Tetragonal DyMn4Si2 from first principles

The starting structure is that of DyFe4Ge2 (P42/mnm), with Fe replaced by Mn, and Ge replaced by Si.

Method
VASP relaxed the atoms and the lattice in PBE, with PBE PAW potentials (Si, Mn_pv, Dy_3), a 520 eV cutoff, Gaussian smearing of 0.1 eV and 4×4×7 k-points along the computed cell's own vectors. The spins are collinear and spin–orbit coupling is left out, so no moment has an orbital part. An atom's moment is the part within a sphere round it, so the atoms' moments needn't add up to the cell's.

Computing times, on virtual CPUs of a shared Intel Xeon server
Method | k-points | Work | Runs | Total CPU time
PBE (VASP) | 4×4×7 | 1 cell of 14 atoms, relaxed | 6 | 7.5 h
A total includes any relaxation, mostly from another method's geometry, and further runs for band edges, spin states, other properties or references, whose cells and meshes can differ.

A machine-learned potential finds that the relaxed structure, once disturbed, distorts and gains about 30 meV per atom or more. The 4f electrons of Dy are frozen in the core, as in Dy³⁺, so no computed moment includes theirs. By Hund's rules the free ion has 10 μB, from spin and orbit together, and a crystal's field can lower that. The PBE formation energy is against the pure elements, each relaxed by the same method, and has no fitted corrections. In a test on known compounds, such values lay typically 0.05 eV per atom from measured enthalpies, and over 0.18 in one case of ten. It doesn't show whether the crystal is stable against other compounds.

Results
Property | Method and value
Net spin moment of the 14-atom cell, without the 4f electrons of Dy | PBE gives 0.00 μB
Formation energy | PBE gives −0.392 eV/atom
Volume | PBE gives 13.51 Å³ per atom

In PBE the state given has no atom with a moment of 0.1 μB or more, and no gap or one of under 0.1 eV. Its spins started with sizes of 4 μB on Mn. The crystal was first relaxed from a start with parallel spins, and two other patterns of signs were then tried at that geometry. Both ended with much the same moments as the first. An order that wasn't tried may lie lower. The relaxation kept the symmetry of the atoms and their starting spins. Any distortions of under 0.02 Å were then averaged out.

Structure
The crystal is tetragonal, P42/mnm (No. 136), with a = 6.971 Å, c = 3.894 Å. These and the sites are of the conventional cell, and the computed one has 14 atoms.

Element | Site | Position | Spin moment in PBE, without the 4f electrons of Dy (μB)
Si | 4g | 0.2138, 0.7862, 0 | 0.00
Mn | 8i | 0.0916, 0.3589, 0 | 0.00
Dy | 2b | 0, 0, 1/2 | 0.00